Relaxed structures: HfCd

The outermost plane of Cd on both faces of a (110) film of HfCd was replaced by Li, Ga or Tl. The film has 16 atoms in its cell. They relaxed, at the in-plane lattice that an earlier step gave it.

A (110) film of HfCd, about 9 Å thick ({100} on the underlying cubic axes), relaxed in PBEsol:
16
Lattice="9.0406 0 0 0 4.2772 0 0 0 19.4161" pbc="T T F"
Hf 1.114 1.069 6.568
Cd 5.599 1.069 6.559
Cd 3.441 3.208 6.559
Hf 7.927 3.208 6.568
Hf 7.966 1.069 8.585
Hf 1.075 3.208 8.585
Cd 3.387 1.069 8.672
Cd 5.654 3.208 8.672
Cd 5.654 1.069 10.744
Cd 3.387 3.208 10.744
Hf 1.075 1.069 10.831
Hf 7.966 3.208 10.831
Hf 7.927 1.069 12.848
Hf 1.114 3.208 12.848
Cd 3.441 1.069 12.857
Cd 5.599 3.208 12.857

A (110) film of HfCd, about 9 Å thick ({100} on the underlying cubic axes), with Li for the outermost Cd, relaxed in PBEsol:
16
Lattice="9.0406 0 0 0 4.2772 0 0 0 19.3037" pbc="T T F"
Hf 1.064 1.069 6.545
Hf 7.977 3.208 6.545
Li 5.598 1.069 6.592
Li 3.442 3.208 6.592
Cd 3.418 1.069 8.51
Cd 5.623 3.208 8.51
Hf 7.987 1.069 8.559
Hf 1.053 3.208 8.559
Hf 1.053 1.069 10.744
Hf 7.987 3.208 10.744
Cd 5.623 1.069 10.793
Cd 3.418 3.208 10.793
Li 3.442 1.069 12.712
Li 5.598 3.208 12.712
Hf 7.977 1.069 12.759
Hf 1.064 3.208 12.759

A (110) film of HfCd, about 9 Å thick ({100} on the underlying cubic axes), with Ga for the outermost Cd, relaxed in PBEsol:
16
Lattice="9.0406 0 0 0 4.2772 0 0 0 19.3037" pbc="T T F"
Hf 1.186 1.069 6.559
Ga 5.58 1.069 6.564
Ga 3.46 3.208 6.564
Hf 7.855 3.208 6.559
Cd 3.425 1.069 8.597
Hf 7.951 1.069 8.557
Hf 1.089 3.208 8.557
Cd 5.616 3.208 8.597
Hf 1.089 1.069 10.747
Cd 5.616 1.069 10.707
Cd 3.425 3.208 10.707
Hf 7.951 3.208 10.747
Ga 3.46 1.069 12.74
Hf 7.855 1.069 12.745
Hf 1.186 3.208 12.745
Ga 5.58 3.208 12.74

A (110) film of HfCd, about 9 Å thick ({100} on the underlying cubic axes), with Tl for the outermost Cd, relaxed in PBEsol:
16
Lattice="9.0406 0 0 0 4.2772 0 0 0 19.3037" pbc="T T F"
Tl 5.674 1.069 6.089
Tl 3.366 3.208 6.089
Hf 1.123 1.069 6.55
Hf 7.917 3.208 6.55
Cd 3.435 1.069 8.555
Hf 7.961 1.069 8.568
Hf 1.08 3.208 8.568
Cd 5.605 3.208 8.555
Hf 1.08 1.069 10.736
Cd 5.605 1.069 10.749
Cd 3.435 3.208 10.749
Hf 7.961 3.208 10.736
Hf 7.917 1.069 12.754
Hf 1.123 3.208 12.754
Tl 3.366 1.069 13.215
Tl 5.674 3.208 13.215
